Relaxed structures: TiH2

Films of TiH2 with (110) faces were cut to different thicknesses. Each has the bulk's composition, and bare surfaces. The in-plane lattice was held at the bulk's, and all atoms relaxed.

The (110) surface of TiH2 (Fm-3m), 6.2 Å film, relaxed in PBEsol (Quantum ESPRESSO):
12
Lattice="3.0939 0 0 0 4.3754 0 0 0 17.6415" pbc="T T F"
H 0 1.116 6.385
H 0 3.259 6.385
Ti 1.547 2.188 6.752
Ti 0 0 7.924
H 1.547 1.072 8.137
H 1.547 3.303 8.137
H 0 1.115 9.505
H 0 3.26 9.505
Ti 1.547 2.188 9.717
Ti 0 0 10.889
H 1.547 1.072 11.256
H 1.547 3.304 11.256

The (110) surface of TiH2 (Fm-3m), 7.7 Å film, relaxed in PBEsol (Quantum ESPRESSO):
15
Lattice="3.0939 0 0 0 4.3754 0 0 0 19.1886" pbc="T T F"
H 0 1.11 6.427
H 0 3.265 6.427
Ti 1.547 2.188 6.797
Ti 0 0 7.982
H 1.547 1.015 8.138
H 1.547 3.36 8.138
H 0 1.051 9.594
Ti 1.547 2.188 9.594
H 0 3.324 9.594
H 1.547 1.015 11.05
H 1.547 3.36 11.05
Ti 0 0 11.207
Ti 1.547 2.188 12.392
H 0 1.11 12.761
H 0 3.265 12.761

The (110) surface of TiH2 (Fm-3m), 9.3 Å film, relaxed in PBEsol (Quantum ESPRESSO):
18
Lattice="3.0939 0 0 0 4.3754 0 0 0 20.7358" pbc="T T F"
H 0 1.109 6.428
H 0 3.267 6.428
Ti 1.547 2.188 6.784
Ti 0 0 7.983
H 1.547 1.037 8.143
H 1.547 3.338 8.143
H 0 1.086 9.589
Ti 1.547 2.188 9.629
H 0 3.289 9.589
Ti 0 0 11.107
H 1.547 1.101 11.147
H 1.547 3.274 11.147
H 0 1.151 12.593
H 0 3.225 12.593
Ti 1.547 2.188 12.753
Ti 0 0 13.952
H 1.547 1.079 14.308
H 1.547 3.296 14.308

The (110) surface of TiH2 (Fm-3m), 10.8 Å film, relaxed in PBEsol (Quantum ESPRESSO):
21
Lattice="3.0939 0 0 0 4.3754 0 0 0 22.2829" pbc="T T F"
H 0 1.11 6.439
H 0 3.265 6.439
Ti 1.547 2.188 6.804
Ti 0 0 7.989
H 1.547 1.032 8.159
H 1.547 3.344 8.159
H 0 1.074 9.602
Ti 1.547 2.188 9.638
H 0 3.301 9.602
Ti 0 0 11.141
H 1.547 1.064 11.141
H 1.547 3.311 11.141
Ti 1.547 2.188 12.645
H 0 1.074 12.68
H 0 3.301 12.68
H 1.547 1.032 14.124
H 1.547 3.344 14.124
Ti 0 0 14.294
Ti 1.547 2.188 15.479
H 0 1.11 15.844
H 0 3.265 15.844
